Crystal record: Ru2IrAg (Cmmm)

Ru2IrAg was built from Ru2IrPt (Cmmm; itself made from Ir by substitution) by replacing Pt by Ag.

Method
VASP relaxed the cell in PBE, with PBE PAW potentials (Ru_pv, Ag, Ir), a 450 eV cutoff, Gaussian smearing of 0.1 eV. A copy was also relaxed with the machine-learned potential PET-OMat-S.

Computing times, on virtual CPUs of a shared server
Method | k-points | One run
PBE (VASP) | 9×9×14 | 2.1 min on 1 CPU
r2SCAN (VASP) | 9×9×14 | 7.6 min on 1 CPU
PET-OMat-S | n/a | under 1 s on 1 CPU
One run is the wall time to compute the 4-atom cell from scratch, at fixed geometry with those k-points, plus any analysis of its bands, orbitals and charges, which differs between methods.

A machine-learned potential finds that this structure, once disturbed, distorts and gains at least 22 meV per atom. The plasma energy is the unscreened one, from the bands' slopes on the Fermi surface, which was sampled on a fine grid of its own, and not on the k-mesh. It is not the plasmon's energy, which is shifted by transitions between bands. Among metals that have been measured, Drude fits to optical data mostly come within 10% of such values for simple and noble metals. They are up to about 40% lower for transition metals and their compounds, and lower still for strongly correlated ones. The mean over directions is a root mean square. Spin-orbit coupling can matter with Ir: in tests on metals with 5d elements, it lowered the plasma energy by 5% typically and 17% at most. The product ρλ of resistivity and mean free path follows from the Fermi surface alone, which was sampled on a fine grid of its own, and not on the k-mesh. It assumes one mean free path λ for all electrons, and gives neither ρ nor λ by itself. The smaller it is, the less resistivity a thin film's or wire's surfaces add. As a guide to real films it is rough: among metals that have been measured, fits to resistivity against thickness match it for some, and are larger for most, at times tenfold. The mean over directions is a harmonic one. Spin-orbit coupling can matter with Ir: in tests on W and Pt, it raised ρλ by 10 to 25%.

Structure
The crystal is orthorhombic (Cmmm). Its primitive cell in POSCAR format:
Ru2IrAg
1.0
2.7461 -3.9443 0
2.7461 3.9443 0
0 0 2.7224
Ru Ir Ag
2 1 1
Direct
0 0.5 0.5
0.5 0 0.5
0.5 0.5 0
0 0 0

Properties
Formation energy (eV/atom): PBE gives 0.449, PET-OMat-S gives 0.446
Volume per atom (Å³): PBE gives 14.74, PET-OMat-S gives 14.74
Drude plasma energy (mean over directions), in eV: PBE gives 6.54
Resistivity times mean free path, ρλ (mean over directions), in 10⁻¹⁶ Ω m²: PBE gives 5.04

It has no band gap in PBE, and the states at the Fermi level are mainly Ru d and Ir d.

Stability
At 0 K, PET-OMat-S finds it unstable, with imaginary vibration at the zone centre (down to 85i cm⁻¹). In PBE it is unstable against its elements.